La3RuSb (Pm-3m)

La3RuSb was built from La3FeSn (P4mm) by replacing Sn by Sb, then replacing Fe by Ru.

Our DFT code relaxed the cell in r2SCAN, with our DFT code's soft PAW datasets, plane waves to 500 eV, Gaussian smearing of 0.1 eV. A copy was also relaxed with the hybrid HSE06 (our DFT code), PBEsol (our DFT code) and the machine-learned potential MACE-MPA-0.

Computing times, on virtual CPUs of a shared AMD EPYC server
Method | k-points | One run
r2SCAN (our DFT code) | 7×7×7 | 26 s on 1 CPU
r2SCAN (VASP) | 7×7×7 | not given
PBEsol (our DFT code) | 7×7×7 | 33 s on 1 CPU
SCAN (VASP) | 7×7×7 | not given
HSE06 (our DFT code) | 6×6×6 | 46 s on 4 CPUs
HISS (our DFT code) | 6×6×6 | 51 s on 4 CPUs
MACE-MPA-0 | n/a | under 1 s on 1 CPU
PBEsol+DMFT (w2dynamics) | 6×6×6 | not given
One run is the wall time to compute the 5-atom cell from scratch, at fixed geometry with those k-points, plus any analysis of its bands, orbitals and charges, which differs between methods. DMFT's k-points and times are for primitive cells, which can have fewer atoms, and one run covers its bands and all the iterations of its loop.

A machine-learned potential finds that this structure, once disturbed, distorts and gains at least 59 meV per atom. HSE06 tends to make a metal's bands too wide and its moments too large, so a GGA is often nearer to measurement. The density of states is a broadened average over interpolated bands, and can be 20% or more from the value at the Fermi level itself.

The crystal is cubic (Pm-3m). Its primitive cell in POSCAR format:
La3RuSb
1.0
5.4202 0 0
0 5.4202 0
0 0 5.4202
Ru Sb La
1 1 3
Direct
0 0 0.4844
0.5 0.5 0.9844
0 0 0.9844
0.5 0 0.4844
0 0.5 0.4844

At 0 K, r2SCAN finds a vibration that is very soft or unstable, though r2SCAN in the program VASP finds no imaginary vibration at the zone centre.

Property | r2SCAN | HSE06 | PBEsol | MACE-MPA-0
Formation energy (eV/atom) | −0.687 | −0.658 | −0.520 | −0.555
Volume per atom (Å³) | 31.85 | 31.77 | 30.65 | 31.92
Bulk modulus (GPa) | n/a | 56 | 60 | 52
Density of states at E_F (states/eV per atom) | 0.83 | 0.71 | 0.86 | n/a
Shear modulus (GPa) | n/a | 23 | 24 | 22
Debye temperature from elasticity (K) | n/a | 194 | 199 | 193
Highest phonon at Γ (cm⁻¹) | 127 | n/a | 135 | 112

It has no band gap in r2SCAN. It has none in HSE06 or HISS either. Dynamical mean-field theory (PBEsol+DMFT in w2dynamics; U = 4.7 eV and J = 0.62 eV on Ru d; a static U of 2 eV on Sb p; no 4f states) describes the paramagnet at 600 K. Such results depend on U and J, and some true Mott insulators stay metals. The paramagnet is a Fermi liquid. It has a mass enhancement of 1.0 and no large unscreened d moment.